PbHg3S4 (R3m)

This crystal was derived from PbCd3Te4 (R3m; itself made from CdTe by substitution) by replacing Te by S, then replacing Cd by Hg.

VASP relaxed the cell in PBEsol, with PBE PAW potentials (S, Hg, Pb_d), a 450 eV cutoff, Gaussian smearing of 0.02 eV. That geometry also served for r2SCAN (VASP). A copy was also relaxed with the machine-learned potential MACE-MPA-0.

Computing times, on virtual CPUs of a shared server
Method | k-points | One run
PBEsol (VASP) | 7×7×7 | 3.3 min on 2 CPUs
r2SCAN (VASP) | 7×7×7 | 5.5 min on 4 CPUs
MACE-MPA-0 | n/a | under 1 s on 1 CPU
One run is the wall time to compute the 8-atom cell from scratch, at fixed geometry with those k-points, plus any analysis of its bands, orbitals and charges, which differs between methods.

A machine-learned potential finds that this structure, once disturbed, distorts and gains at least 40 meV per atom. Spin-orbit coupling is left out of the properties listed below, though the crystal holds Hg and Pb. The formation energy's elemental references include the S8 molecule.

Trigonal, R3m (No. 160, hexagonal axes), with a = 4.196 Å, c = 43.318 Å
Hg 3a (0, 0, 0.9945), 3a (0, 0, 0.2504), 3a (0, 0, 0.5062)
S 3a (0, 0, 0.9346), 3a (0, 0, 0.1902), 3a (0, 0, 0.4460), 3a (0, 0, 0.6793)
Pb 3a (0, 0, 0.7488)

Hg has 4 S at 2.54 to 2.61 Å; Pb has 4 S at 2.76 to 3.01 Å.

Method | Band gap (eV) | Formation energy (eV/atom) | Volume per atom (Å³)
PBEsol | 0.25 | −0.192 | 27.52
MACE-MPA-0 | n/a | −0.177 | 29.19
r2SCAN | 0.54 | n/a | n/a

The PBEsol gap is so narrow that the bands may be crossed or inverted.

At 0 K, MACE-MPA-0 finds a vibration that is very soft or unstable.